InAl2P2Bi (Cm)

InAl2P2Bi was built from InAl2P2Sb (Cm; itself made from AlP by substitution) by replacing Sb by Bi.

How was it computed?
VASP relaxed the cell in r2SCAN, with PBE PAW potentials (Al, P, In_d, Bi_d), a 450 eV cutoff, Gaussian smearing of 0.02 eV. That geometry also served for the hybrid HSE06 (VASP).

Computing times, on virtual CPUs of a shared Intel Xeon server
Method | k-points | One run
r2SCAN (VASP) | 7×7×5 | 3.5 min on 2 CPUs
TASK (VASP) | 7×7×5 | 30 min on 1 CPU
B1WC (VASP) | 4×4×3 | 3.5 min on 8 CPUs
HSE06 (VASP) | 4×4×3 | 3.7 min on 8 CPUs
One run is the wall time to compute the 6-atom cell from scratch, at fixed geometry with those k-points, plus any analysis of its bands, orbitals and charges, which differs between methods.

Spin-orbit coupling is left out of the properties listed below, though the crystal holds Bi. The formation energy's elemental references include orthorhombic P. For the thermal conductivity, force constants were fitted to randomly displaced supercells, with k-meshes of their own, for the phonons' Boltzmann equation with three-phonon, four-phonon and isotope scattering. The crystal is perfect, ordered and at its 0 K volume, and conduction and scattering by electrons are left out. With r2SCAN or PBEsol, half of about 90 measured crystals came within a fifth and nine in ten within a factor of 2, not counting the softest and most anharmonic, for which no value is given. Where no program gave Born charges under r2SCAN, PBEsol's were used, which in eleven tests changed a value by up to 4%. A random alloy can conduct several times less than an ordered one, and tens of times less if its masses differ widely. A learned potential lacks long-range dipole forces, and is typically 10 to 25% from DFT.

Where are the atoms?
The crystal is monoclinic, Cm (No. 8), with a = 13.697 Å, b = 4.162 Å, c = 5.907 Å, β = 114.9°. Its sites are Al 2a (0.0007, 0, 0.956), 2a (0.6800, 0, 0.703); P 2a (0.1624, 0, 0.897), 2a (0.8308, 0, 0.606); In 2a (0.3179, 0, 0.339); Bi 2a (0.5082, 0, 0.249).

What does the calculation predict?
Property | r2SCAN | HSE06
Band gap (eV) | 0.90 | 1.13
Formation energy (eV/atom) | −0.357 | n/a
Volume per atom (Å³) | 25.45 | n/a
Mean lattice thermal conductivity at 300 K (W/(m K)) | 15.7 | n/a

In r2SCAN the gap is nearly direct; the valence edge is mainly Bi p; the conduction edge is mainly P s and Al s. LDA in the program GPAW disagrees on the band gap, giving 0.35 eV. PBEsol in the program VASP disagrees on the band gap, giving 0.42 eV.

What is known of its stability?
At 0 K, r2SCAN finds no imaginary vibration at the zone centre.